Monoclinic BeMg2CdTe4 from first principles

BeMg2CdTe4 was modelled from BeCd3Te4 (Cm; itself made from CdTe by substitution) by replacing 66.7% of the Cd by Mg in an ordered pattern.

r2SCAN: meta-GGA DFT (our DFT code), gave the structure
HSE06: hybrid DFT (our DFT code), at the r2SCAN geometry
PBEsol: plane-wave DFT (our DFT code), relaxed for itself

Computing times, on virtual CPUs of a shared AMD EPYC server
Method | k-points | One run
r2SCAN (our DFT code) | 6×6×4 | 1.8 min on 1 CPU
PBEsol (our DFT code) | 6×6×4 | 63 s on 1 CPU
r2SCAN-L (VASP) | 6×6×4 | not given
HSE06 (our DFT code) | 4×4×2 | 45 s on 2 CPUs
One run is the wall time to compute the 8-atom cell from scratch, at fixed geometry with those k-points, plus any analysis of its bands, orbitals and charges, which differs between methods.

Spin-orbit coupling is left out of the properties listed below, though the crystal holds Te.

Property | r2SCAN | HSE06 | PBEsol
Band gap (eV) | 2.47 | 2.73 | 1.85
Formation energy (eV/atom) | −0.743 | n/a | −0.554
Volume per atom (Å³) | 31.09 | n/a | 30.39
Mean static permittivity | 8.6 | n/a | 9.3
Bulk modulus (GPa) | n/a | n/a | 41
Harmonic-mean electron mass (m_e) | 0.182 | n/a | 0.151

In r2SCAN the gap is direct; the valence edge is mainly Te p.

At 0 K, r2SCAN finds no imaginary vibration at the zone centre.

data_BeMg2CdTe4
_symmetry_space_group_name_H-M 'Cm'
_symmetry_Int_Tables_number 8
_cell_length_a 14.768
_cell_length_b 4.408
_cell_length_c 7.746
_cell_angle_alpha 90
_cell_angle_beta 99.37
_cell_angle_gamma 90
loop_
_atom_site_label
_atom_site_fract_x
_atom_site_fract_y
_atom_site_fract_z
Be1 0.0001 0 0.9969
Mg1 0.5008 0 0.5009
Cd1 0.7435 0 0.2359
Mg2 0.2527 0 0.7607
Te1 0.3102 0 0.441
Te2 0.8317 0 0.9398
Te3 0.0611 0 0.7154
Te4 0.55 0 0.1594

Mg has 4 Te at 2.75 to 2.85 Å; Be has 4 Te at 2.45 to 2.59 Å; Cd has 4 Te at 2.80 to 2.82 Å.